Relaxed structures: V6C5

One point defect at a time was put into V6C5: C vacancy (site 1 of 3); C vacancy (site 3 of 3). The perfect cell has 33 atoms. Its lattice was held, and the atoms relaxed.

A neutral C vacancy (site 1 of 3) in V6C5 (C2/m), 33-atom cell, relaxed in r2SCAN:
{"group": "C2/m", "cell": {"a": 9.689, "b": 8.781, "c": 8.304, "beta": 115.1}, "sites": [["C", "4g", 0, 0.3338, 0], ["C", "4h", 0, 0.3338, 0.5], ["C", "4i", 0.1657, 0.5, 0.3328], ["C", "8j", 0.1664, 0.1637, 0.331], ["C", "8j", 0.1673, 0.1652, 0.8353], ["V", "4i", 0.0011, 0, 0.7607], ["V", "4i", 0.1673, 0.5, 0.1008], ["V", "4i", 0.1677, 0.5, 0.5667], ["V", "8j", 0.0067, 0.3176, 0.2563], ["V", "8j", 0.1657, 0.1821, 0.0784], ["V", "8j", 0.1719, 0.1784, 0.5902]]}

A neutral C vacancy (site 1 of 3) in V6C5 (C2/m), 33-atom cell, relaxed in PBEsol:
{"group": "C2/m", "cell": {"a": 9.628, "b": 8.717, "c": 8.242, "beta": 115.1}, "sites": [["C", "4g", 0, 0.3341, 0], ["C", "4h", 0, 0.3338, 0.5], ["C", "4i", 0.1658, 0.5, 0.3328], ["C", "8j", 0.1665, 0.1636, 0.3312], ["C", "8j", 0.1672, 0.1651, 0.8351], ["V", "4i", 0.0009, 0, 0.7608], ["V", "4i", 0.1673, 0.5, 0.0995], ["V", "4i", 0.1673, 0.5, 0.5676], ["V", "8j", 0.0064, 0.3187, 0.2556], ["V", "8j", 0.1657, 0.1813, 0.0789], ["V", "8j", 0.1717, 0.1776, 0.5896]]}

A neutral C vacancy (site 3 of 3) in V6C5 (C2/m), 33-atom cell, relaxed in r2SCAN:
32
Lattice="-0.8394 -4.3904 -4.7714 -0.8394 4.3904 -4.7714 6.7957 0 -4.772" pbc="T T T"
V 3.544 -0.006 -13.201
C 4.286 -1.473 -11.928
C 4.266 1.459 -11.927
V 5.134 -2.838 -10.688
V 4.991 -0.007 -10.664
V 5.187 2.83 -10.721
V -0.037 -0.035 -10.613
C 0.856 -1.449 -9.532
C 3.411 -0.001 -9.543
V 1.688 -2.838 -8.399
V 4.197 -1.567 -8.365
V 1.832 -0.007 -8.422
V 4.207 1.576 -8.37
V 1.636 2.83 -8.365
C 2.537 -1.473 -7.158
C 2.556 1.459 -7.16
V 3.465 2.824 -5.951
V 3.455 -2.815 -5.945
V 0.924 -1.518 -5.93
V 3.279 -0.006 -5.885
V 0.916 1.568 -5.933
C 1.699 -2.936 -4.783
C -0.829 -1.449 -4.783
C 4.251 -1.449 -4.772
C 1.688 -0.014 -4.769
C -0.832 1.454 -4.76
C 4.251 1.457 -4.772
C -0.822 4.377 -4.774
V 0.064 -0.035 -3.702
V -0.049 -2.822 -3.61
V -0.057 2.872 -3.613
C 0.853 -1.428 -2.386

A neutral C vacancy (site 3 of 3) in V6C5 (C2/m), 33-atom cell, relaxed in PBEsol:
32
Lattice="-0.8351 -4.3585 -4.7408 -0.8351 4.3585 -4.7408 6.7443 0 -4.7385" pbc="T T T"
V 3.503 -0.006 -13.107
C 4.251 -1.462 -11.849
C 4.231 1.448 -11.848
V 5.087 -2.827 -10.615
V -0.035 -0.034 -10.555
V 4.96 -0.007 -10.597
V 5.138 2.816 -10.646
C 0.848 -1.439 -9.469
C 3.383 0 -9.48
V 1.806 -0.007 -8.363
V 1.679 -2.827 -8.345
V 4.169 -1.546 -8.31
V 4.179 1.556 -8.314
V 1.628 2.816 -8.314
C 2.514 -1.462 -7.112
C 2.534 1.448 -7.113
V 3.421 -2.803 -5.905
V 0.91 -1.499 -5.889
V 3.262 -0.006 -5.853
V 0.9 1.549 -5.893
V 3.432 2.813 -5.909
C 1.685 -2.916 -4.752
C -0.826 -1.439 -4.753
C 4.218 -1.438 -4.739
C 1.675 -0.012 -4.736
C -0.829 1.443 -4.729
C 4.218 1.445 -4.739
C -0.819 4.347 -4.745
V 0.056 -0.034 -3.667
V -0.044 -2.809 -3.587
V -0.054 2.86 -3.591
C 0.846 -1.416 -2.37
